Relaxed structures: MgGeTi2O6

In MgGeTi2O6, every Ti atom was replaced by Si or Sn. Each began in the structure of MgGeTi2O6, and the atoms and the lattice relaxed within its symmetry.

MgGeSi2O6 (R3), relaxed in PBE (VASP):
{"group": "R3", "cell": {"a": 4.759, "c": 20.07}, "sites": [["Ge", "3a", 0, 0, 0.5978], ["Mg", "3a", 0, 0, 0.4196], ["O", "9b", 0.0239, 0.6904, 0.8808], ["O", "9b", 0.0502, 0.3335, 0.7822], ["Si", "3a", 0, 0, 0.1634], ["Si", "3a", 0, 0, 0.8301]]}

MgGeSi2O6 (R3), held on the lattice of MgGeTi2O6, relaxed in PBE (VASP):
{"group": "R3", "cell": {"a": 5.198, "c": 14.444}, "sites": [["Ge", "3a", 0, 0, 0.3768], ["Mg", "3a", 0, 0, 0.6296], ["O", "9b", 0.0106, 0.6038, 0.43], ["O", "9b", 0.0381, 0.3393, 0.9005], ["Si", "3a", 0, 0, 0.1625], ["Si", "3a", 0, 0, 0.8396]]}
